Relaxed structures: Zr2Co2Al

Films of Zr2Co2Al with (100) faces were cut to different thicknesses. Each has the bulk's composition, and bare surfaces. Indices refer to the conventional cell of the ordered crystal (Immm). The in-plane lattice was held at the bulk's, and all atoms relaxed.

The (100) surface of Zr2Co2Al (Immm), 4.0 Å film, relaxed in r2SCAN:
10
Lattice="5.2318 0 0 0 7.5263 0 0 0 14.9948" pbc="T T F"
Al 0 0 6.167
Zr 2.616 1.73 6.53
Zr 2.616 5.797 6.53
Co 1.142 3.763 6.987
Co 4.09 3.763 6.987
Co 1.474 0 8.008
Co 3.758 0 8.008
Zr 0 2.034 8.465
Zr 0 5.493 8.465
Al 2.616 3.763 8.828

The (100) surface of Zr2Co2Al (Immm), 4.0 Å film, relaxed in PBEsol:
10
Lattice="5.1905 0 0 0 7.4935 0 0 0 14.9948" pbc="T T F"
Al 0 0 6.153
Zr 2.595 1.706 6.544
Zr 2.595 5.787 6.544
Co 1.146 3.747 6.974
Co 4.045 3.747 6.974
Co 1.45 0 8.02
Co 3.741 0 8.02
Zr 0 2.04 8.45
Zr 0 5.453 8.45
Al 2.595 3.747 8.842

The (100) surface of Zr2Co2Al (Immm), 6.0 Å film, relaxed in r2SCAN:
15
Lattice="5.2318 0 0 0 7.5263 0 0 0 16.9895" pbc="T T F"
Al 0 0 6.42
Zr 2.616 1.601 6.621
Co 1.137 3.763 6.623
Co 4.095 3.763 6.623
Zr 2.616 5.925 6.621
Co 1.422 0 8.495
Co 3.81 0 8.495
Zr 0 2.221 8.495
Al 2.616 3.763 8.495
Zr 0 5.306 8.495
Zr 2.616 1.601 10.369
Co 1.137 3.763 10.367
Co 4.095 3.763 10.367
Zr 2.616 5.925 10.369
Al 0 0 10.569

The (100) surface of Zr2Co2Al (Immm), 6.0 Å film, relaxed in PBEsol:
15
Lattice="5.1905 0 0 0 7.4935 0 0 0 16.9895" pbc="T T F"
Al 0 0 6.425
Co 1.127 3.747 6.6
Co 4.063 3.747 6.6
Zr 2.595 1.585 6.725
Zr 2.595 5.908 6.725
Co 1.368 0 8.495
Co 3.823 0 8.495
Zr 0 2.242 8.495
Al 2.595 3.747 8.495
Zr 0 5.251 8.495
Zr 2.595 1.585 10.265
Zr 2.595 5.908 10.265
Co 1.127 3.747 10.39
Co 4.063 3.747 10.39
Al 0 0 10.564

The (100) surface of Zr2Co2Al (Immm), 8.0 Å film, relaxed in r2SCAN:
20
Lattice="5.2318 0 0 0 7.5263 0 0 0 18.9842" pbc="T T F"
Al 0 0 6.338
Zr 2.616 1.633 6.594
Zr 2.616 5.893 6.594
Co 1.145 3.763 6.661
Co 4.086 3.763 6.661
Co 1.432 0 8.356
Co 3.8 0 8.356
Zr 0 2.203 8.453
Zr 0 5.323 8.453
Al 2.616 3.763 8.566
Al 0 0 10.419
Zr 2.616 1.56 10.531
Zr 2.616 5.967 10.531
Co 1.184 3.763 10.628
Co 4.048 3.763 10.628
Co 1.47 0 12.323
Co 3.761 0 12.323
Zr 0 2.13 12.391
Zr 0 5.397 12.391
Al 2.616 3.763 12.646

The (100) surface of Zr2Co2Al (Immm), 8.0 Å film, relaxed in PBEsol:
20
Lattice="5.1905 0 0 0 7.4935 0 0 0 18.9842" pbc="T T F"
Al 0 0 6.343
Zr 2.595 1.625 6.647
Zr 2.595 5.868 6.647
Co 1.139 3.747 6.674
Co 4.052 3.747 6.674
Co 1.418 0 8.362
Co 3.773 0 8.362
Zr 0 2.197 8.466
Zr 0 5.296 8.466
Al 2.595 3.747 8.583
Al 0 0 10.401
Zr 2.595 1.55 10.519
Zr 2.595 5.944 10.519
Co 1.178 3.747 10.622
Co 4.013 3.747 10.622
Co 1.456 0 12.311
Co 3.734 0 12.311
Zr 0 2.122 12.338
Zr 0 5.372 12.338
Al 2.595 3.747 12.642
